Relaxed structures: PuOF

In PuOF, every Pu atom was replaced by Y, La or Bi. Each began in the structure of PuOF, and the atoms and the lattice relaxed within its symmetry.

PuOF (P4/nmm), spin-polarized, relaxed in HSE06:
{"group": "P4/nmm", "origin": 2, "cell": {"a": 3.981, "c": 5.741}, "sites": [["F", "2a", 0.25, 0.75, 0], ["O", "2b", 0.25, 0.75, 0.5], ["Pu", "2c", 0.25, 0.25, 0.2844]]}

YOF (P4/nmm), relaxed in PBEsol:
{"group": "P4/nmm", "origin": 2, "cell": {"a": 3.811, "c": 5.422}, "sites": [["F", "2a", 0.25, 0.75, 0], ["O", "2b", 0.25, 0.75, 0.5], ["Y", "2c", 0.25, 0.25, 0.2887]]}

YOF (P4/nmm), relaxed in PBEsol+U:
{"group": "P4/nmm", "origin": 2, "cell": {"a": 3.811, "c": 5.422}, "sites": [["F", "2a", 0.25, 0.75, 0], ["O", "2b", 0.25, 0.75, 0.5], ["Y", "2c", 0.25, 0.25, 0.2887]]}

LaOF (P4/nmm), relaxed in PBEsol+U:
{"group": "P4/nmm", "origin": 2, "cell": {"a": 4.04, "c": 5.778}, "sites": [["F", "2a", 0.25, 0.75, 0], ["La", "2c", 0.25, 0.25, 0.2839], ["O", "2b", 0.25, 0.75, 0.5]]}

LaOF (P4/nmm), relaxed in HSE06:
{"group": "P4/nmm", "origin": 2, "cell": {"a": 4.071, "c": 5.827}, "sites": [["F", "2a", 0.25, 0.75, 0], ["La", "2c", 0.25, 0.25, 0.2861], ["O", "2b", 0.25, 0.75, 0.5]]}

BiOF (P4/nmm), relaxed in PBEsol:
{"group": "P4/nmm", "origin": 2, "cell": {"a": 3.97, "c": 5.744}, "sites": [["Bi", "2c", 0.25, 0.25, 0.2838], ["F", "2a", 0.25, 0.75, 0], ["O", "2b", 0.25, 0.75, 0.5]]}

BiOF (P4/nmm), relaxed in PBEsol+U:
{"group": "P4/nmm", "origin": 2, "cell": {"a": 3.97, "c": 5.744}, "sites": [["Bi", "2c", 0.25, 0.25, 0.2838], ["F", "2a", 0.25, 0.75, 0], ["O", "2b", 0.25, 0.75, 0.5]]}

BiOF (P4/nmm), relaxed in r2SCAN:
{"group": "P4/nmm", "origin": 2, "cell": {"a": 3.979, "c": 5.764}, "sites": [["Bi", "2c", 0.25, 0.25, 0.2848], ["F", "2a", 0.25, 0.75, 0], ["O", "2b", 0.25, 0.75, 0.5]]}

BiOF (P4/nmm), relaxed in HSE06:
{"group": "P4/nmm", "origin": 2, "cell": {"a": 3.974, "c": 5.765}, "sites": [["Bi", "2c", 0.25, 0.25, 0.2862], ["F", "2a", 0.25, 0.75, 0], ["O", "2b", 0.25, 0.75, 0.5]]}

YOF (P4/nmm), held on the lattice of PuOF, relaxed in PBEsol:
{"group": "P4/nmm", "origin": 2, "cell": {"a": 3.911, "c": 5.638}, "sites": [["F", "2a", 0.25, 0.75, 0], ["O", "2b", 0.25, 0.75, 0.5], ["Y", "2c", 0.25, 0.25, 0.2944]]}

YOF (P4/nmm), held on the lattice of PuOF, relaxed in PBEsol+U:
{"group": "P4/nmm", "origin": 2, "cell": {"a": 3.968, "c": 5.712}, "sites": [["F", "2a", 0.25, 0.75, 0], ["O", "2b", 0.25, 0.75, 0.5], ["Y", "2c", 0.25, 0.25, 0.2973]]}

YOF (P4/nmm), held on the lattice of PuOF, relaxed in r2SCAN:
{"group": "P4/nmm", "origin": 2, "cell": {"a": 3.974, "c": 5.693}, "sites": [["F", "2a", 0.25, 0.75, 0], ["O", "2b", 0.25, 0.75, 0.5], ["Y", "2c", 0.25, 0.25, 0.296]]}

YOF (P4/nmm), held on the lattice of PuOF, relaxed in HSE06:
{"group": "P4/nmm", "origin": 2, "cell": {"a": 3.981, "c": 5.742}, "sites": [["F", "2a", 0.25, 0.75, 0], ["O", "2b", 0.25, 0.75, 0.5], ["Y", "2c", 0.25, 0.25, 0.2987]]}
